Relaxed structures: Mn2PtGe

In Mn2PtGe, one Ge atom in 8 was replaced by Si, Zn or In. All runs used one cell of 32 atoms, in which the atoms and the lattice relaxed.

Mn2PtGe (P4/mmm), spin-polarized, relaxed in PBEsol:
{"group": "P4/mmm", "cell": {"a": 3.732, "c": 3.782}, "sites": [["Ge", "1c", 0.5, 0.5, 0], ["Mn", "2e", 0, 0.5, 0.5], ["Pt", "1a", 0, 0, 0]]}

Si substituting for Ge in Mn2PtGe (P4/mmm), 1 in 8, spin-polarized, relaxed in r2SCAN:
{"group": "I4/mmm", "cell": {"a": 11.081, "c": 7.717}, "sites": [["Ge", "2b", 0, 0, 0.5], ["Ge", "4c", 0, 0.5, 0], ["Ge", "8h", 0.2494, 0.2494, 0.5], ["Mn", "16k", 0.1251, 0.3749, 0.25], ["Mn", "16m", 0.124, 0.124, 0.249], ["Pt", "8i", 0, 0.2446, 0], ["Pt", "8j", 0, 0.25, 0.5], ["Si", "2a", 0, 0, 0]]}

Si substituting for Ge in Mn2PtGe (P4/mmm), 1 in 8, spin-polarized, relaxed in PBEsol:
{"group": "I4/mmm", "cell": {"a": 10.516, "c": 7.568}, "sites": [["Ge", "2b", 0, 0, 0.5], ["Ge", "4c", 0, 0.5, 0], ["Ge", "8h", 0.2498, 0.2498, 0.5], ["Mn", "16k", 0.1257, 0.3743, 0.25], ["Mn", "16m", 0.1233, 0.1233, 0.2495], ["Pt", "8i", 0, 0.2459, 0], ["Pt", "8j", 0, 0.2499, 0.5], ["Si", "2a", 0, 0, 0]]}

Zn substituting for Ge in Mn2PtGe (P4/mmm), 1 in 8, spin-polarized, relaxed in r2SCAN:
{"group": "I4/mmm", "cell": {"a": 11.098, "c": 7.69}, "sites": [["Ge", "2b", 0, 0, 0.5], ["Ge", "4c", 0, 0.5, 0], ["Ge", "8h", 0.2496, 0.2496, 0], ["Mn", "16k", 0.1253, 0.3747, 0.25], ["Mn", "16m", 0.1241, 0.1241, 0.2485], ["Pt", "8i", 0, 0.2498, 0], ["Pt", "8j", 0, 0.2503, 0.5], ["Zn", "2a", 0, 0, 0]]}

Zn substituting for Ge in Mn2PtGe (P4/mmm), 1 in 8, spin-polarized, relaxed in PBEsol:
{"group": "I4/mmm", "cell": {"a": 10.551, "c": 7.563}, "sites": [["Ge", "2b", 0, 0, 0.5], ["Ge", "4c", 0, 0.5, 0], ["Ge", "8h", 0.2495, 0.2495, 0], ["Mn", "16k", 0.1246, 0.3754, 0.25], ["Mn", "16m", 0.1253, 0.1253, 0.2501], ["Pt", "8i", 0, 0.2482, 0], ["Pt", "8j", 0, 0.2505, 0.5], ["Zn", "2a", 0, 0, 0]]}

In substituting for Ge in Mn2PtGe (P4/mmm), 1 in 8, spin-polarized, relaxed in r2SCAN:
{"group": "I4/mmm", "cell": {"a": 11.177, "c": 7.737}, "sites": [["Ge", "2b", 0, 0, 0.5], ["Ge", "4c", 0, 0.5, 0], ["Ge", "8h", 0.2448, 0.2448, 0], ["In", "2a", 0, 0, 0], ["Mn", "16k", 0.1247, 0.3753, 0.25], ["Mn", "16m", 0.1267, 0.1267, 0.2599], ["Pt", "8i", 0, 0.2524, 0], ["Pt", "8j", 0, 0.2534, 0.5]]}

In substituting for Ge in Mn2PtGe (P4/mmm), 1 in 8, spin-polarized, relaxed in PBEsol:
{"group": "I4/mmm", "cell": {"a": 10.629, "c": 7.585}, "sites": [["Ge", "2b", 0, 0, 0.5], ["Ge", "4c", 0, 0.5, 0], ["Ge", "8h", 0.2483, 0.2483, 0], ["In", "2a", 0, 0, 0], ["Mn", "16k", 0.1226, 0.3774, 0.25], ["Mn", "16m", 0.1294, 0.1294, 0.2549], ["Pt", "8i", 0, 0.2542, 0], ["Pt", "8j", 0, 0.2516, 0.5]]}
